Relaxed structures: TiBr3

The amount of Te in a sheet of TiBr3 was varied, by putting it in place of one Br atom in cells of 32 and 8 atoms. In each cell the atoms and the in-plane lattice relaxed.

A sheet of TiBr3, spin-polarized, relaxed in PBE (GPAW):
8
Lattice="6.4831 0 0 -3.2416 5.6145 0 0 0 16.0136" pbc="T T F"
Br 4.208 0 6.499
Br 1.138 1.971 6.499
Br -2.104 3.644 6.499
Ti 3.242 1.872 8.007
Ti 0 3.743 8.007
Br 2.276 0 9.515
Br -1.138 1.971 9.515
Br 2.104 3.644 9.515

Te substituting for Br in a sheet of TiBr3, 4.17% Te, spin-polarized, relaxed in PBE (GPAW):
32
Lattice="12.9818 0.0301 0 -6.4648 11.2576 0 0 0 16.0136" pbc="T T F"
Te 1.115 1.932 6.122
Br 7.639 2.012 6.44
Br -2.077 7.622 6.44
Br 10.851 3.692 6.536
Br 4.421 7.657 6.464
Br -2.228 11.243 6.536
Br 10.676 0.037 6.559
Br 4.414 3.654 6.559
Br 0.957 5.649 6.559
Br 7.447 5.645 6.565
Br -5.306 9.264 6.559
Br 1.165 9.272 6.565
Ti 3.057 1.923 7.9
Ti 0.137 3.609 7.9
Ti 9.657 1.981 8.028
Ti 6.602 3.693 8.04
Ti -0.102 7.564 8.04
Ti 6.436 7.582 8.045
Ti -3.112 9.353 8.028
Ti 3.348 9.364 8.045
Br 2.301 0.032 9.477
Br 8.788 0.037 9.502
Br -1.123 2.008 9.477
Br 5.355 2.018 9.465
Br 2.092 3.624 9.524
Br -0.93 5.646 9.465
Br 5.57 5.649 9.505
Br -4.362 7.629 9.502
Br 2.107 7.648 9.505
Br 8.62 3.673 9.626
Br -1.129 9.302 9.626
Br 5.369 9.299 9.615

Te substituting for Br in a sheet of TiBr3, 16.7% Te, spin-polarized, relaxed in PBE (GPAW):
8
Lattice="6.5474 -0.0294 0 -3.2992 5.6555 0 0 0 16.0136" pbc="T T F"
Te 1.124 1.947 6.204
Br 4.238 -0.012 6.621
Br -2.129 3.664 6.621
Ti 3.053 1.93 7.992
Ti 0.145 3.609 7.992
Br 2.358 0.032 9.51
Br -1.151 2.058 9.51
Br 2.108 3.65 9.604
